Relaxed structures: InGa5P6

One point defect at a time was put into InGa5P6: P vacancy (next to 3 Ga and 1 In); Ga vacancy (site 3 of 3). The perfect cell has 24 atoms. Its lattice was held, and the atoms relaxed.

InGa5P6 (P2), relaxed in LDA (GPAW):
{"group": "P2", "cell": {"a": 5.5, "b": 5.495, "c": 8.695, "beta": 108.4}, "sites": [["Ga", "1a", 0, 0.5, 0], ["Ga", "2e", 0.1676, 0, 0.3351], ["Ga", "2e", 0.3306, 0.5, 0.6613], ["In", "1c", 0.5, 0.0001, 0], ["P", "1b", 0, 0.7543, 0.5], ["P", "1d", 0.5, 0.2456, 0.5], ["P", "2e", 0.153, 0.2612, 0.8254], ["P", "2e", 0.3277, 0.7387, 0.1746]]}

A neutral P vacancy (next to 3 Ga and 1 In) in InGa5P6 (P2), 24-atom cell, relaxed in r2SCAN (VASP):
23
Lattice="5.5241 -0.0015 -5.5269 -5.5241 0.0015 -5.5269 -2.7643 8.2844 0" pbc="T T T"
P -1.311 4.24 -9.576
Ga -0.315 0.268 -8.578
Ga -2.783 2.813 -8.345
Ga 0.111 5.621 -8.14
P -1.35 1.501 -6.934
P -4.077 4.183 -6.853
P 1.437 4.145 -6.821
In -0.378 7.732 -5.944
Ga -5.546 2.824 -5.506
Ga 0.068 2.761 -5.476
Ga 2.822 5.513 -5.47
Ga -2.627 5.608 -5.478
In -5.517 8.24 -5.512
P 1.42 1.325 -4.193
P -4.168 1.487 -4.077
P -1.341 4.111 -4.123
P 1.362 6.824 -4.143
P -4.022 6.867 -4.043
Ga 0.025 0.089 -2.745
Ga -2.712 2.781 -2.683
Ga 0.022 5.471 -2.718
P -1.446 6.837 -1.449
P -1.403 1.342 -1.333

A neutral P vacancy (next to 3 Ga and 1 In) in InGa5P6 (P2), 24-atom cell, relaxed in PBEsol (VASP):
23
Lattice="5.5095 -0.0005 -5.5095 -5.5095 0.0005 -5.5095 -2.7555 8.2628 0" pbc="T T T"
P -1.303 4.233 -9.537
Ga -0.304 0.256 -8.539
Ga -2.774 2.801 -8.322
Ga 0.104 5.616 -8.101
P -1.348 1.497 -6.906
P 1.431 4.136 -6.797
P -4.063 4.172 -6.832
In -0.38 7.715 -5.934
Ga -5.529 2.817 -5.485
Ga 0.069 2.751 -5.455
Ga 2.819 5.498 -5.452
Ga -2.608 5.605 -5.48
In -5.503 8.213 -5.496
P 1.425 1.311 -4.186
P -4.152 1.481 -4.063
P -1.34 4.103 -4.116
P 1.351 6.809 -4.14
P -4.008 6.847 -4.03
Ga 0.02 0.095 -2.736
Ga -2.705 2.777 -2.675
Ga 0.023 5.453 -2.713
P -1.445 6.818 -1.451
P -1.407 1.338 -1.317

A neutral Ga vacancy (site 3 of 3) in InGa5P6 (P2), 24-atom cell, relaxed in r2SCAN (VASP):
23
Lattice="5.5241 -0.0015 -5.5269 -5.5241 0.0015 -5.5269 -2.7643 8.2844 0" pbc="T T T"
P -1.382 4.142 -9.705
Ga -2.738 2.792 -8.283
Ga -0.026 5.492 -8.283
P -1.235 1.444 -7.069
P -1.529 6.84 -7.069
P -4.147 4.123 -6.875
P 1.383 4.161 -6.875
Ga -0.013 2.765 -5.562
Ga -2.751 5.519 -5.562
In -2.748 0.068 -5.531
Ga -5.513 2.75 -5.494
Ga 2.749 5.535 -5.494
In -0.016 8.216 -5.531
P -1.382 4.142 -4.177
P 1.325 1.453 -4.088
P -4.089 6.832 -4.088
P -4.277 1.443 -3.983
P 1.513 6.842 -3.983
Ga 0 0 -2.768
Ga -2.787 2.797 -2.77
Ga 0.023 5.487 -2.77
P -1.329 1.445 -1.436
P -1.435 6.839 -1.436

A neutral Ga vacancy (site 3 of 3) in InGa5P6 (P2), 24-atom cell, relaxed in PBEsol (VASP):
23
Lattice="5.5095 -0.0005 -5.5095 -5.5095 0.0005 -5.5095 -2.7555 8.2628 0" pbc="T T T"
P -1.378 4.131 -9.676
Ga -2.709 2.764 -8.249
Ga -0.046 5.499 -8.249
P -1.172 1.385 -7.093
P -1.583 6.878 -7.093
P -4.129 4.094 -6.851
P 1.373 4.169 -6.851
Ga -0.015 2.749 -5.555
Ga -2.74 5.514 -5.555
In -2.744 0.105 -5.512
Ga -5.49 2.721 -5.465
Ga 2.735 5.541 -5.465
In -0.011 8.157 -5.512
P -1.378 4.131 -4.169
P 1.331 1.445 -4.082
P -4.086 6.817 -4.082
P -4.322 1.382 -3.913
P 1.566 6.881 -3.913
Ga 0 0 -2.763
Ga -2.797 2.788 -2.772
Ga 0.042 5.475 -2.772
P -1.337 1.438 -1.43
P -1.419 6.824 -1.43

A neutral Ga vacancy (site 3 of 3) in InGa5P6 (P2), 24-atom cell, relaxed in LDA (GPAW):
23
Lattice="5.4997 -0.0017 -5.4947 -5.4997 0.0017 -5.4947 -2.7523 8.251 0" pbc="T T T"
P -1.376 4.126 -9.645
Ga -2.703 2.75 -8.226
Ga -0.05 5.501 -8.226
P -1.174 1.353 -7.072
P -1.579 6.898 -7.072
P -4.12 4.086 -6.835
P 1.367 4.165 -6.835
In -2.74 0.103 -5.497
Ga -0.017 2.737 -5.544
Ga -2.735 5.514 -5.544
In -0.012 8.148 -5.497
Ga -5.48 2.713 -5.447
Ga 2.728 5.538 -5.447
P -1.376 4.126 -4.159
P 1.335 1.433 -4.079
P -4.088 6.818 -4.079
P -4.31 1.354 -3.905
P 1.558 6.897 -3.905
Ga 0 0 -2.753
Ga -2.795 2.78 -2.765
Ga 0.043 5.472 -2.765
P -1.344 1.43 -1.418
P -1.409 6.821 -1.418
